Relaxed structures: Ca2Pt4AuSn3

In Ca2Pt4AuSn3, one Sn atom in 9 (5-fold site) was replaced by Zn or Cd. All runs used one cell of 30 atoms, in which the atoms and the lattice relaxed.

Ca2Pt4AuSn3 (C222), relaxed in r2SCAN:
{"group": "C222", "cell": {"a": 5.863, "b": 5.868, "c": 12.34}, "sites": [["Au", "2c", 0, 0.5, 0.5], ["Ca", "4k", 0.25, 0.25, 0.2736], ["Pt", "2a", 0, 0, 0], ["Pt", "2b", 0, 0.5, 0], ["Pt", "4k", 0.25, 0.25, 0.6549], ["Sn", "2d", 0, 0, 0.5], ["Sn", "4k", 0.25, 0.25, 0.8638]]}

Ca2Pt4AuSn3 (C222), relaxed in PBEsol:
{"group": "C222", "cell": {"a": 5.798, "b": 5.8, "c": 12.373}, "sites": [["Au", "2c", 0, 0.5, 0.5], ["Ca", "4k", 0.25, 0.25, 0.2749], ["Pt", "2a", 0, 0, 0], ["Pt", "2b", 0, 0.5, 0], ["Pt", "4k", 0.25, 0.25, 0.6546], ["Sn", "2d", 0, 0, 0.5], ["Sn", "4k", 0.25, 0.25, 0.8626]]}

Ca2Pt4AuSn3 (C222), relaxed in HSE06:
{"group": "C222", "cell": {"a": 5.835, "b": 5.838, "c": 12.431}, "sites": [["Au", "2c", 0, 0.5, 0.5], ["Ca", "4k", 0.25, 0.25, 0.2734], ["Pt", "2a", 0, 0, 0], ["Pt", "2b", 0, 0.5, 0], ["Pt", "4k", 0.25, 0.25, 0.6561], ["Sn", "2d", 0, 0, 0.5], ["Sn", "4k", 0.25, 0.25, 0.8638]]}

Ca2Pt4AuSn3 (C222), relaxed in HISS:
{"group": "C222", "cell": {"a": 5.822, "b": 5.825, "c": 12.392}, "sites": [["Au", "2c", 0, 0.5, 0.5], ["Ca", "4k", 0.25, 0.25, 0.2727], ["Pt", "2a", 0, 0, 0], ["Pt", "2b", 0, 0.5, 0], ["Pt", "4k", 0.25, 0.25, 0.6567], ["Sn", "2d", 0, 0, 0.5], ["Sn", "4k", 0.25, 0.25, 0.8643]]}

Zn substituting for Sn (5-fold site) in Ca2Pt4AuSn3 (C222), 1 in 9, relaxed in r2SCAN:
30
Lattice="4.1627 4.1661 0 -4.1784 8.3478 0 0 0 12.0791" pbc="T T T"
Pt -2.092 6.26 0.041
Pt -0.01 8.343 0.022
Sn -2.056 4.13 1.617
Sn 2.079 4.169 1.578
Sn -2.128 8.389 1.617
Ca -0.003 2.086 3.309
Ca -0.035 6.275 3.271
Ca 0.014 10.41 3.271
Pt -2.075 4.156 4.194
Pt 2.079 4.169 4.156
Pt -2.109 8.363 4.194
Au -2.092 6.26 6.025
Au 2.093 2.103 6.053
Sn 0.008 4.172 6.063
Sn 4.149 4.165 6.063
Au 2.064 6.235 6.053
Sn -0.01 8.343 6.06
Pt -0.003 2.086 7.904
Pt -0.032 6.258 7.899
Pt 0.011 10.428 7.899
Ca -2.05 4.11 8.879
Ca 2.079 4.169 8.944
Ca -2.134 8.409 8.879
Zn -0.003 2.086 10.374
Sn -0.018 6.253 10.463
Sn -0.003 10.432 10.463
Pt -0.007 0.075 11.996
Pt 2.01 2.093 11.991
Pt 0.002 4.096 11.996
Pt 2.147 6.244 11.991

Zn substituting for Sn (5-fold site) in Ca2Pt4AuSn3 (C222), 1 in 9, relaxed in PBEsol:
30
Lattice="4.0986 4.1199 0 -4.1122 8.2534 0 0 0 12.1578" pbc="T T T"
Pt -2.058 6.189 0.049
Pt -0.009 8.249 0.014
Sn -2.021 4.076 1.641
Sn 2.047 4.122 1.604
Sn -2.096 8.302 1.641
Ca -0.036 6.201 3.315
Ca 0.018 10.297 3.315
Ca -0.002 2.062 3.358
Pt 2.047 4.122 4.183
Pt 2.05 8.224 4.214
Pt -2.068 8.273 4.214
Au -2.058 6.189 6.048
Au 2.061 2.079 6.091
Sn 0.004 4.123 6.106
Sn 4.09 4.122 6.106
Au 2.033 6.166 6.091
Sn -0.009 8.249 6.102
Pt -0.002 2.062 7.965
Pt -0.039 6.187 7.951
Pt 0.021 10.311 7.951
Ca -2.017 4.058 8.92
Ca -2.099 8.32 8.92
Ca 2.047 4.122 8.994
Zn -0.002 2.062 10.432
Sn -0.025 6.187 10.511
Sn 0.007 10.311 10.511
Pt -0.007 0.067 12.069
Pt 1.986 2.071 12.07
Pt 0.002 4.057 12.069
Pt 2.108 6.173 12.07

Zn substituting for Sn (5-fold site) in Ca2Pt4AuSn3 (C222), 1 in 9, relaxed in HSE06:
30
Lattice="4.1371 4.1478 0 -4.1503 8.3088 0 0 0 12.2036" pbc="T T T"
Pt -2.077 6.23 0.034
Pt -0.009 8.304 0.012
Sn -2.049 4.116 1.636
Sn 2.066 4.15 1.599
Sn -2.105 8.345 1.636
Ca -0.002 2.076 3.335
Ca -0.032 6.246 3.319
Ca 0.015 10.362 3.319
Pt -2.059 4.138 4.217
Pt 2.066 4.15 4.182
Pt -2.096 8.323 4.217
Au 2.084 2.093 6.106
Sn 4.128 4.147 6.125
Sn 0.005 4.153 6.125
Au -2.077 6.23 6.085
Au 2.048 6.207 6.106
Sn -0.009 8.304 6.124
Pt -0.002 2.076 7.989
Pt -0.028 6.227 7.997
Pt 0.011 10.381 7.997
Ca -2.044 4.101 8.955
Ca 2.066 4.15 9.015
Ca -2.11 8.36 8.955
Zn -0.002 2.076 10.493
Sn -0.016 6.226 10.566
Sn -0.002 10.383 10.566
Pt -0.005 0.056 12.139
Pt 2.014 2.082 12.136
Pt 0 4.097 12.139
Pt 2.118 6.218 12.136

Zn substituting for Sn (5-fold site) in Ca2Pt4AuSn3 (C222), 1 in 9, relaxed in HISS:
30
Lattice="4.1351 4.1378 0 -4.1437 8.2842 0 0 0 12.1601" pbc="T T T"
Pt -2.073 6.212 0.022
Pt -0.006 8.281 0.01
Sn -2.05 4.111 1.626
Sn 2.066 4.139 1.587
Sn -2.096 8.314 1.626
Ca -0.001 2.07 3.31
Ca -0.025 6.231 3.304
Ca 0.014 10.332 3.304
Pt -2.05 4.127 4.197
Pt 2.066 4.139 4.16
Pt -2.096 8.298 4.197
Au 2.081 2.088 6.084
Sn 0.008 4.141 6.102
Sn 4.124 4.137 6.102
Au -2.073 6.212 6.068
Au 2.051 6.191 6.084
Sn -0.006 8.281 6.099
Pt -0.001 2.07 7.965
Pt -0.022 6.21 7.971
Pt 0.011 10.353 7.971
Ca -2.042 4.093 8.927
Ca -2.105 8.331 8.927
Ca 2.066 4.139 8.988
Zn -0.001 2.07 10.469
Sn -0.01 6.208 10.53
Sn -0.002 10.354 10.53
Pt -0.002 0.05 12.103
Pt 2.018 2.074 12.098
Pt 0 4.091 12.103
Pt 2.114 6.204 12.098

Cd substituting for Sn (5-fold site) in Ca2Pt4AuSn3 (C222), 1 in 9, relaxed in r2SCAN:
30
Lattice="4.1672 4.1488 0 -4.1806 8.3111 0 0 0 12.2748" pbc="T T T"
Pt 2.042 2.083 0.048
Pt 2.121 6.219 0.048
Pt -0.01 0.037 0.056
Pt 0.005 4.117 0.056
Sn 2.081 4.151 1.695
Sn -2.087 8.297 1.659
Sn 2.069 8.317 1.659
Ca -0.002 2.077 3.349
Ca -0.006 6.246 3.341
Ca -0.011 10.367 3.341
Pt -2.086 4.187 4.238
Pt -2.099 8.278 4.238
Pt 2.081 4.151 4.269
Sn -0.034 4.195 6.118
Au 1.996 6.24 6.101
Sn -4.151 8.269 6.118
Au -2.014 10.373 6.101
Au -2.093 6.232 6.189
Sn -0.009 8.307 6.154
Pt -0.002 2.077 7.832
Pt -0.014 6.248 8.076
Pt -0.004 10.365 8.076
Ca 2.081 4.151 8.848
Ca -2.086 4.158 8.966
Ca -2.099 8.306 8.966
Cd -0.002 2.077 10.478
Sn 0.049 6.182 10.655
Sn -0.066 10.432 10.655
Pt -2.093 6.232 12.25
Pt -0.009 8.307 12.266

Cd substituting for Sn (5-fold site) in Ca2Pt4AuSn3 (C222), 1 in 9, relaxed in PBEsol:
30
Lattice="4.1099 4.106 0 -4.117 8.219 0 0 0 12.3288" pbc="T T T"
Pt -0.006 0.032 0.047
Pt 2.018 2.058 0.047
Pt 0.004 4.076 0.047
Pt 2.09 6.157 0.047
Sn 2.054 4.107 1.707
Sn -2.05 8.203 1.681
Sn 2.041 8.23 1.681
Ca -0.001 2.054 3.375
Ca -0.001 6.175 3.382
Ca -0.009 10.258 3.382
Pt -2.056 4.135 4.258
Pt 2.054 4.107 4.278
Pt -2.063 8.192 4.258
Sn -0.022 4.138 6.149
Au 1.988 6.17 6.128
Sn -4.097 8.19 6.149
Au -1.997 10.264 6.128
Au -2.06 6.164 6.201
Sn -0.005 8.217 6.183
Pt -0.001 2.054 7.9
Pt -0.011 6.176 8.101
Pt 0.002 10.258 8.101
Ca 2.054 4.107 8.894
Ca -2.049 4.104 8.989
Ca -2.07 8.224 8.989
Cd -0.001 2.054 10.527
Sn 0.048 6.117 10.68
Sn -0.058 10.316 10.68
Pt -2.06 6.164 12.304
Pt -0.005 8.217 12.311

Cd substituting for Sn (5-fold site) in Ca2Pt4AuSn3 (C222), 1 in 9, relaxed in HSE06:
30
Lattice="4.1486 4.1387 0 -4.1558 8.2847 0 0 0 12.361" pbc="T T T"
Pt -0.005 0.018 0.061
Pt 2.05 2.073 0.057
Pt 0.002 4.123 0.061
Pt 2.096 6.207 0.057
Sn 2.073 4.14 1.697
Sn -2.069 8.268 1.674
Sn 2.06 8.297 1.674
Ca -0.001 2.071 3.354
Ca -0.002 6.228 3.374
Ca -0.008 10.337 3.374
Pt 2.073 4.14 4.274
Pt -2.07 4.17 4.257
Pt -2.088 8.256 4.257
Au 1.995 6.217 6.139
Au -2.005 10.347 6.139
Sn -0.026 4.171 6.161
Au -2.079 6.213 6.226
Sn -4.132 8.255 6.161
Sn -0.005 8.282 6.199
Pt -0.001 2.071 7.908
Pt -0.008 6.225 8.139
Pt -0.002 10.339 8.139
Ca 2.073 4.14 8.92
Ca -2.074 4.145 9.023
Ca -2.084 8.281 9.023
Cd -0.001 2.071 10.572
Sn 0.046 6.17 10.723
Sn -0.055 10.394 10.723
Pt -2.079 6.213 12.338
Pt -0.005 8.282 12.349

Cd substituting for Sn (5-fold site) in Ca2Pt4AuSn3 (C222), 1 in 9, relaxed in HISS:
30
Lattice="4.1402 4.1326 0 -4.1462 8.2712 0 0 0 12.3211" pbc="T T T"
Pt -0.003 0.012 0.062
Pt 2.052 2.068 0.059
Pt 0.001 4.123 0.062
Pt 2.086 6.199 0.059
Sn 2.069 4.134 1.683
Sn -2.064 8.255 1.665
Sn 2.056 8.283 1.665
Ca -0.001 2.067 3.335
Ca -0.002 6.219 3.361
Ca -0.006 10.319 3.361
Pt -2.062 4.161 4.239
Pt -2.086 8.244 4.239
Pt 2.069 4.134 4.251
Sn -0.026 4.164 6.142
Au 1.986 6.206 6.116
Sn -4.122 8.241 6.142
Au -1.994 10.333 6.116
Au -2.074 6.203 6.203
Sn -0.004 8.269 6.182
Pt -0.001 2.067 7.88
Pt -0.007 6.215 8.118
Pt -0.001 10.323 8.118
Ca 2.069 4.134 8.898
Ca -2.07 4.138 8.999
Ca -2.078 8.267 8.999
Cd -0.001 2.067 10.546
Sn 0.043 6.163 10.692
Sn -0.051 10.375 10.692
Pt -2.074 6.203 12.301
Pt -0.004 8.269 12.31
